Computed properties of TaNb3N4 (Cmm2)

The starting structure is that of NbN (P-6m2), with 1/4 of the Nb replaced by Ta in one ordered arrangement.

Structure relaxed by r2SCAN in our DFT code. Relaxed separately: PBEsol (our DFT code) and the machine-learned potential SevenNet-l3i5.

Computing times, on virtual CPUs of a shared Intel Xeon server
Method | k-points | One run
r2SCAN (our DFT code) | 8×8×7 | 2.6 min on 1 CPU
r2SCAN (VASP) | 8×8×7 | not given
PBEsol (our DFT code) | 8×8×7 | 2 min on 1 CPU
r2SCAN+D3(BJ) (our DFT code) | 8×8×7 | 2.6 min on 1 CPU
HSE06 (our DFT code) | 8×8×7 | 5.2 min on 4 CPUs
SevenNet-l3i5 | n/a | 1.2 s on 1 CPU
PBEsol+DMFT (w2dynamics) | 10×10×8 | not given
One run is the wall time to compute the 8-atom cell from scratch, at fixed geometry with those k-points, plus any analysis of its bands, orbitals and charges, which differs between methods. DMFT's k-points and times are for primitive cells, which can have fewer atoms, and one run covers its bands and all the iterations of its loop.

The density of states is a broadened average over interpolated bands, and can be 20% or more from the value at the Fermi level itself.

data_TaNb3N4
_symmetry_space_group_name_H-M 'Cmm2'
_symmetry_Int_Tables_number 35
_cell_length_a 5.758
_cell_length_b 5.898
_cell_length_c 5.107
_cell_angle_alpha 90
_cell_angle_beta 90
_cell_angle_gamma 90
loop_
_atom_site_label
_atom_site_fract_x
_atom_site_fract_y
_atom_site_fract_z
N1 0.25 0.25 0.6692
N2 0.2484 0 0.1641
Nb1 0 0.5 0.8344
Nb2 0 0.2501 0.3328
Ta1 0 0 0.8333

Property | r2SCAN | PBEsol | SevenNet-l3i5
Formation energy (eV/atom) | −1.336 | −1.333 | −1.132
Volume per atom (Å³) | 10.84 | 10.65 | 11.07
Bulk modulus (GPa) | n/a | 344 | 336
Density of states at E_F (states/eV per atom) | 0.06 | 0.10 | n/a
Shear modulus (GPa) | n/a | 234 | 185
Debye temperature from elasticity (K) | n/a | 723 | 650
Highest phonon at Γ (cm⁻¹) | n/a | 575 | 581

It has no band gap in r2SCAN, and the states at the Fermi level are mainly Nb d. It has none in HSE06 either. Dynamical mean-field theory (PBEsol+DMFT in w2dynamics; U = 3.1 eV and J = 0.48 eV on Nb d; a static U of 6 eV on N p) describes the paramagnet at 600 K. Such results depend on U and J, and some true Mott insulators stay metals. The paramagnet is a semimetal, or has a gap too narrow to survive at this temperature. It has no large unscreened d moment.

At 0 K, PBEsol finds no imaginary vibration in a supercell of 144 atoms.